Crystal record: Nb5Mo3C4 (Cm)

Nb5Mo3C4 was derived from Ta2C (P-3m1) by replacing Ta by Mo, then replacing 62.5% of the Mo by Nb in an ordered pattern.

How was it computed?
The geometry is from r2SCAN (500 eV cutoff) under symmetry constraints. Values from the hybrid HSE06 and PBEsol follow a separate relaxation.

Computing times, on virtual CPUs of a shared AMD EPYC server
Method | k-points | One run
r2SCAN | 7×6×6 | 3.1 min on 1 CPU
PBEsol | 7×6×6 | 1.8 min on 1 CPU
r2SCAN+D3(BJ)-ATM | 7×6×6 | 2 min on 1 CPU
HSE06 | 7×6×6 | 2.4 min on 8 CPUs
HSE03 | 7×6×6 | 3.8 min on 8 CPUs
One run is the wall time to compute the 12-atom cell from scratch, at fixed geometry with those k-points, plus any analysis of its bands, orbitals and charges, which differs between methods.

The formation energy's elemental references include diamond-cubic C. HSE06 tends to make a metal's bands too wide and its moments too large, so a GGA is often nearer to measurement. The density of states is a broadened average over interpolated bands, and can be 20% or more from the value at the Fermi level itself.

What does the calculation predict?
Method | Formation energy (eV/atom) | Volume per atom (Å³) | Bulk modulus (GPa) | Density of states within 0.4 eV of E_F (states/eV per atom)
r2SCAN | −0.450 | 13.46 | n/a | 0.42
HSE06 | −0.475 | 13.25 | n/a | 0.32
PBEsol | −0.425 | 13.20 | 249 | 0.43

It has no band gap in r2SCAN, and the states at the Fermi level are mainly Nb d and Mo d. It has none in HSE06 or HSE03 either.

What is known of its stability?
At 0 K, r2SCAN finds no imaginary vibration at the zone centre. Its r2SCAN energy of mixing from Mo2C and Nb2C in the P-3m1 structure is −23 meV/atom.

Where are the atoms?
The crystal is monoclinic (Cm). Its primitive cell in fractional coordinates:
a, b, c = 4.827, 6.213, 6.213 Å; α, β, γ = 60.1°, 89.61°, 89.61°
C 0.0027 0.9988 0.0002
C 0.999 0.0001 0.5001
C 0.0025 0.5005 0.0005
C 0.0027 0.5002 0.4988
Nb 0.7433 0.8348 0.8363
Nb 0.7507 0.3342 0.8342
Nb 0.7433 0.3363 0.3348
Nb 0.2568 0.163 0.1669
Nb 0.2568 0.6669 0.663
Mo 0.7623 0.8347 0.3347
Mo 0.2382 0.1652 0.6652
Mo 0.2418 0.6654 0.1654